Crystal record: InFeGaF6 (C2)

This crystal was derived from InCrGaF6 (C2) by replacing Cr by Fe.

How was it computed?
HSE06: hybrid DFT (our DFT code), gave the structure
r2SCAN: meta-GGA DFT (our DFT code), relaxed for itself
PET-OMat-S: machine-learned potential, relaxed for itself

Computing times, on virtual CPUs of a shared AMD EPYC server
Method | k-points | One run
HSE06 (our DFT code) | 3×3×3 | 3.9 min on 1 CPU
r2SCAN (our DFT code) | 6×6×5 | 3.9 min on 1 CPU
r2SCAN+rVV10 (our DFT code) | 6×6×5 | 2.5 min on 1 CPU
rMS-RPBEl (VASP) | 6×6×5 | not given
HISS (our DFT code) | 3×3×3 | 4.1 min on 1 CPU
PET-OMat-S | n/a | under 1 s on 1 CPU
PBEsol+DMFT (w2dynamics) | 8×8×6 | not given
One run is the wall time to compute the 9-atom cell from scratch, at fixed geometry with those k-points, plus any analysis of its bands, orbitals and charges, which differs between methods. Semilocal runs correct the energies, forces and stresses of HSE06 (our DFT code) and HISS (our DFT code) for a coarse k-mesh, and a single run's time leaves them out. DMFT's k-points and times are for primitive cells, which can have fewer atoms, and one run covers its bands and all the iterations of its loop.

The relaxed crystal lies within 0.1 Å of the higher symmetry P312. In a test of crystals so near a higher symmetry, about one in twenty had stopped over 1 meV per atom short of its minimum. The HSE06 k-mesh is coarse, which can put its gap about 0.05 eV off. Bulk InFeGaF6 was computed with parallel spins. At its relaxed geometry under PBEsol, the lower of two antiparallel starts ends within 15 meV per magnetic atom, so the true order is left open. A review of the runs doubts the band gap from HSE06 (our DFT code) and HISS (our DFT code), as the k-points may have missed a band edge, or a crossing of bands.

Where are the atoms?
Monoclinic, C2 (No. 5), with a = 5.407 Å, b = 9.360 Å, c = 5.999 Å, β = 90.0°
F 4c (0.119, 0.516, 0.324), 4c (0.169, 0.807, 0.321), 4c (0.206, 0.187, 0.326)
Fe 2b (0, 0.337, 1/2)
Ga 2b (0, 0.671, 1/2)
In 2a (0, 0.002, 0)

In has 6 F at 2.81 to 2.84 Å; Ga has 6 F at 1.90 to 1.91 Å; Fe has 6 F at 2.08 to 2.11 Å.

What is known of its stability?
At 0 K, HSE06 finds a vibration that is very soft or unstable.

What does the calculation predict?
Property | HSE06 | r2SCAN | PET-OMat-S
Band gap (eV) | 3.74 | 1.21 | n/a
Formation energy (eV/atom) | −2.488 | −2.458 | n/a
Spin moment per atom (μB) | 0.44 | 0.44 | n/a
Volume per atom (Å³) | 16.87 | 16.23 | 16.97
Bulk modulus (GPa) | n/a | n/a | 34
Highest TO phonon at Γ (cm⁻¹) | n/a | n/a | 468

The hybrid HISS in our DFT code disagrees on the band gap, giving 4.95 eV. Local-orbital AM05 in the program SIESTA disagrees on the band gap, giving 0.00 eV. Dynamical mean-field theory (PBEsol+DMFT in w2dynamics; U = 7.2 eV and J = 0.82 eV on Fe d; a static U of 12 eV on F p) describes the paramagnet at 600 K. Such results depend on U and J, and a gap is typically 0.6 eV off. The paramagnet is an insulator, whose states are 18% Fe d just below the gap and 26% just above. It has a gap of about 3.9 eV and unscreened d moments of up to 3.9 μB.